Relaxed structures: Sn2S3Te

In Sn2S3Te, one Sn atom in 8 (site 2 of 4) was replaced by Ge or Bi. All runs used one cell of 24 atoms, in which the atoms and the lattice relaxed.

Sn2S3Te (Pm), relaxed in r2SCAN+D3(BJ):
{"group": "Pm", "cell": {"a": 6.533, "b": 3.753, "c": 12.567, "beta": 90.21}, "sites": [["S", "1a", 0.1667, 0, 0.7597], ["S", "1a", 0.5029, 0, 0.9873], ["S", "1a", 0.8398, 0, 0.2592], ["S", "1b", 0.0037, 0.5, 0.9885], ["S", "1b", 0.6702, 0.5, 0.7606], ["S", "1b", 0.9882, 0.5, 0.4926], ["Sn", "1a", 0.1547, 0, 0.3816], ["Sn", "1a", 0.8363, 0, 0.8749], ["Sn", "1b", 0.3354, 0.5, 0.8731], ["Sn", "1b", 0.6738, 0.5, 0.3702], ["Te", "1a", 0.5004, 0, 0.5222], ["Te", "1b", 0.3278, 0.5, 0.2301]]}

Sn2S3Te (Pm), relaxed in rVV10:
{"group": "Pm", "cell": {"a": 6.699, "b": 3.821, "c": 12.319, "beta": 90.46}, "sites": [["S", "1a", 0.167, 0, 0.7532], ["S", "1a", 0.5047, 0, 0.9917], ["S", "1a", 0.8411, 0, 0.254], ["S", "1b", 0.0079, 0.5, 0.9934], ["S", "1b", 0.6726, 0.5, 0.7546], ["S", "1b", 0.9825, 0.5, 0.4994], ["Sn", "1a", 0.1516, 0, 0.3857], ["Sn", "1a", 0.8387, 0, 0.8749], ["Sn", "1b", 0.3374, 0.5, 0.8712], ["Sn", "1b", 0.6728, 0.5, 0.3675], ["Te", "1a", 0.5004, 0, 0.5305], ["Te", "1b", 0.3233, 0.5, 0.2238]]}

Sn2S3Te (Pm), relaxed in r2SCAN+rVV10:
{"group": "Pm", "cell": {"a": 6.538, "b": 3.754, "c": 12.579, "beta": 90.18}, "sites": [["S", "1a", 0.1665, 0, 0.7594], ["S", "1a", 0.5026, 0, 0.9873], ["S", "1a", 0.8404, 0, 0.2592], ["S", "1b", 0.0035, 0.5, 0.9885], ["S", "1b", 0.6701, 0.5, 0.7604], ["S", "1b", 0.9881, 0.5, 0.4929], ["Sn", "1a", 0.1548, 0, 0.3819], ["Sn", "1a", 0.8362, 0, 0.8748], ["Sn", "1b", 0.3352, 0.5, 0.8729], ["Sn", "1b", 0.674, 0.5, 0.3702], ["Te", "1a", 0.5005, 0, 0.5223], ["Te", "1b", 0.3281, 0.5, 0.2301]]}

Sn2S3Te (Pm), relaxed in HSE06+D3(BJ):
{"group": "Pm", "cell": {"a": 6.448, "b": 3.728, "c": 12.013, "beta": 90.0}, "sites": [["S", "1a", 0.1647, 0, 0.7551], ["S", "1a", 0.5, 0, 0.9911], ["S", "1a", 0.8422, 0, 0.2546], ["S", "1b", 0.0013, 0.5, 0.993], ["S", "1b", 0.6703, 0.5, 0.7565], ["S", "1b", 0.9897, 0.5, 0.4975], ["Sn", "1a", 0.1572, 0, 0.382], ["Sn", "1a", 0.8347, 0, 0.8753], ["Sn", "1b", 0.3335, 0.5, 0.8722], ["Sn", "1b", 0.6747, 0.5, 0.3702], ["Te", "1a", 0.503, 0, 0.5263], ["Te", "1b", 0.3287, 0.5, 0.2261]]}

Ge substituting for Sn (site 2 of 4) in Sn2S3Te (Pm), 1 in 8, relaxed in r2SCAN+D3(BJ):
24
Lattice="0 -7.4343 0 6.4906 -3.7172 -0.0328 -0.0606 3.7172 12.4829" pbc="T T T"
S 6.48 -9.363 0.14
S 6.48 -5.505 0.14
S 3.2 -3.717 0.134
S 3.125 -7.434 0.168
Sn 4.29 -9.293 1.565
Ge 1.039 -7.434 1.567
Sn 4.29 -5.576 1.565
Sn 1.037 -3.717 1.556
S 5.387 -7.434 2.983
S 2.082 -5.639 2.957
S 5.458 -3.717 2.953
S 2.082 -1.795 2.957
Te 3.22 -7.434 5.927
Te 3.224 -3.717 5.902
S 0.059 -5.572 6.311
S 0.059 -1.863 6.311
Sn 5.462 -7.434 7.688
Sn 5.463 -3.717 7.674
Sn 2.098 -5.575 7.856
Sn 2.098 -1.859 7.856
S 1.014 -3.717 9.259
S 1.01 0 9.258
Te 4.342 -5.57 9.615
Te 4.342 -1.864 9.615

Ge substituting for Sn (site 2 of 4) in Sn2S3Te (Pm), 1 in 8, relaxed in rVV10:
24
Lattice="0 -7.567 0 6.6637 -3.7835 -0.0617 -0.119 3.7835 12.2386" pbc="T T T"
S 6.613 -9.525 0.049
S 6.613 -5.609 0.049
S 3.208 -7.567 0.099
S 3.263 -3.783 0.064
Sn 4.383 -9.459 1.539
Ge 1.043 -7.567 1.542
Sn 4.383 -5.675 1.539
Sn 1.04 -3.783 1.518
S 5.521 -7.567 2.981
S 2.118 -5.724 2.972
S 5.57 -3.783 2.957
S 2.118 -1.843 2.972
Te 3.276 -3.783 5.645
Te 3.277 -7.567 5.692
S 0.069 -5.667 6.1
S 0.069 -1.9 6.1
Sn 5.596 -3.783 7.432
Sn 5.595 -7.567 7.463
Sn 2.124 -5.675 7.727
Sn 2.124 -1.892 7.727
S 0.997 -3.784 9.137
S 0.987 0 9.131
Te 4.453 -5.664 9.486
Te 4.453 -1.903 9.486

Ge substituting for Sn (site 2 of 4) in Sn2S3Te (Pm), 1 in 8, relaxed in r2SCAN+rVV10:
24
Lattice="0 -7.4378 0 6.495 -3.7189 -0.0322 -0.0594 3.7189 12.496" pbc="T T T"
S 6.486 -9.368 0.14
S 6.486 -5.508 0.14
S 3.206 -3.719 0.135
S 3.131 -7.438 0.169
Sn 4.296 -9.297 1.568
Ge 1.042 -7.438 1.569
Sn 4.296 -5.578 1.568
Sn 1.041 -3.719 1.558
S 5.393 -7.438 2.989
S 2.086 -5.641 2.962
S 5.464 -3.719 2.959
S 2.086 -1.797 2.962
Te 3.221 -7.438 5.932
Te 3.223 -3.719 5.907
S 0.059 -5.574 6.316
S 0.059 -1.864 6.316
Sn 5.464 -7.438 7.694
Sn 5.465 -3.719 7.68
Sn 2.097 -5.578 7.865
Sn 2.097 -1.86 7.865
S 1.012 -3.719 9.269
S 1.008 0 9.268
Te 4.344 -5.573 9.625
Te 4.344 -1.865 9.625

Ge substituting for Sn (site 2 of 4) in Sn2S3Te (Pm), 1 in 8, relaxed in HSE06+D3(BJ):
24
Lattice="0 -7.3532 0 6.4116 -3.6766 -0.0228 -0.0432 3.6766 11.9699" pbc="T T T"
S 3.083 -7.353 0.127
S 0.006 -5.6 0.119
S 3.174 -3.677 0.088
S 0.006 -1.753 0.119
Sn 4.247 -9.192 1.517
Ge 1.036 -7.353 1.504
Sn 4.247 -5.514 1.517
Sn 1.032 -3.677 1.485
S 5.336 -7.353 2.922
S 2.05 -5.588 2.882
S 5.419 -3.677 2.891
S 2.05 -1.765 2.882
Te 3.173 -7.353 5.641
Te 3.177 -3.677 5.602
S 0.072 -5.508 5.99
S 0.072 -1.845 5.99
Sn 5.398 -3.677 7.34
Sn 5.395 -7.353 7.368
Sn 2.078 -5.513 7.55
Sn 2.078 -1.84 7.55
S 0.998 -3.677 8.939
S 0.991 0 8.936
Te 4.305 -5.501 9.271
Te 4.305 -1.852 9.271

Bi substituting for Sn (site 2 of 4) in Sn2S3Te (Pm), 1 in 8, relaxed in r2SCAN+D3(BJ):
24
Lattice="0 -7.5404 0 6.6071 -3.7702 -0.0252 -0.0476 3.7702 12.5099" pbc="T T T"
S 6.498 -9.3 0.056
S 3.406 -7.54 0.083
S 6.498 -5.781 0.056
S 3.268 -3.77 0.11
Bi 1.068 -7.54 1.535
Sn 4.38 -9.425 1.554
Sn 4.38 -5.656 1.554
Sn 1.068 -3.77 1.55
S 5.489 -7.54 2.989
S 2.239 -5.54 3.015
S 5.36 -3.77 3.01
S 2.239 -2 3.015
Te 3.287 -7.54 5.965
Te 3.297 -3.77 5.986
S 0.067 -5.659 6.363
S 0.067 -1.882 6.363
Sn 5.568 -7.54 7.709
Sn 5.569 -3.77 7.733
Sn 2.127 -5.654 7.898
Sn 2.127 -1.886 7.898
S 1.017 -3.77 9.281
S 1.025 0 9.281
Te 4.408 -5.667 9.64
Te 4.408 -1.873 9.64

Bi substituting for Sn (site 2 of 4) in Sn2S3Te (Pm), 1 in 8, relaxed in rVV10:
24
Lattice="0 -7.672 0 6.8011 -3.836 -0.0595 -0.1152 3.836 12.195" pbc="T T T"
S 6.641 -9.46 -0.042
S 3.481 -7.672 0.011
S 6.641 -5.884 -0.042
S 3.331 -3.836 0.044
Sn 4.486 -9.589 1.522
Bi 1.071 -7.672 1.48
Sn 4.486 -5.755 1.522
Sn 1.071 -3.836 1.515
S 5.638 -7.672 2.976
S 2.285 -5.643 3.017
S 5.516 -3.836 2.988
S 2.285 -2.029 3.017
Te 3.353 -7.672 5.663
Te 3.375 -3.836 5.702
S 0.077 -5.764 6.101
S 0.077 -1.908 6.101
Sn 5.72 -7.672 7.404
Sn 5.723 -3.836 7.46
Sn 2.152 -5.75 7.725
Sn 2.152 -1.922 7.725
S 0.983 -3.836 9.11
S 0.997 0 9.113
Te 4.518 -5.79 9.465
Te 4.518 -1.882 9.465

Bi substituting for Sn (site 2 of 4) in Sn2S3Te (Pm), 1 in 8, relaxed in r2SCAN+rVV10:
24
Lattice="0 -7.5436 0 6.6112 -3.7718 -0.0257 -0.0484 3.7718 12.5228" pbc="T T T"
S 6.502 -9.304 0.054
S 3.409 -7.544 0.082
S 6.502 -5.783 0.054
S 3.271 -3.772 0.11
Bi 1.069 -7.544 1.536
Sn 4.383 -9.429 1.556
Sn 4.383 -5.658 1.556
Sn 1.07 -3.772 1.552
S 5.494 -7.544 2.993
S 2.242 -5.543 3.02
S 5.365 -3.772 3.015
S 2.242 -2.001 3.02
Te 3.287 -7.544 5.969
Te 3.297 -3.772 5.992
S 0.066 -5.662 6.367
S 0.066 -1.882 6.367
Sn 5.569 -7.544 7.715
Sn 5.571 -3.772 7.74
Sn 2.126 -5.656 7.907
Sn 2.126 -1.887 7.907
S 1.014 -3.772 9.292
S 1.023 0 9.292
Te 4.409 -5.67 9.65
Te 4.409 -1.873 9.65

Bi substituting for Sn (site 2 of 4) in Sn2S3Te (Pm), 1 in 8, relaxed in HSE06+D3(BJ):
24
Lattice="0 -7.4269 0 6.5471 -3.7135 -0.0246 -0.0481 3.7135 11.979" pbc="T T T"
S 6.431 -9.155 -0.004
S 3.38 -7.427 0.026
S 6.431 -5.699 -0.004
S 3.234 -3.713 0.064
Sn 4.34 -9.283 1.5
Bi 1.057 -7.427 1.456
Sn 4.34 -5.571 1.5
Sn 1.056 -3.713 1.486
S 5.444 -7.427 2.921
S 2.216 -5.459 2.947
S 5.32 -3.713 2.942
S 2.216 -1.968 2.947
Te 3.246 -7.427 5.646
Te 3.264 -3.713 5.677
S 0.087 -5.578 6.022
S 0.087 -1.849 6.022
Sn 5.518 -7.427 7.336
Sn 5.52 -3.713 7.38
Sn 2.106 -5.568 7.592
Sn 2.106 -1.859 7.592
S 0.983 -3.713 8.95
S 0.997 0 8.951
Te 4.376 -5.594 9.283
Te 4.376 -1.833 9.283
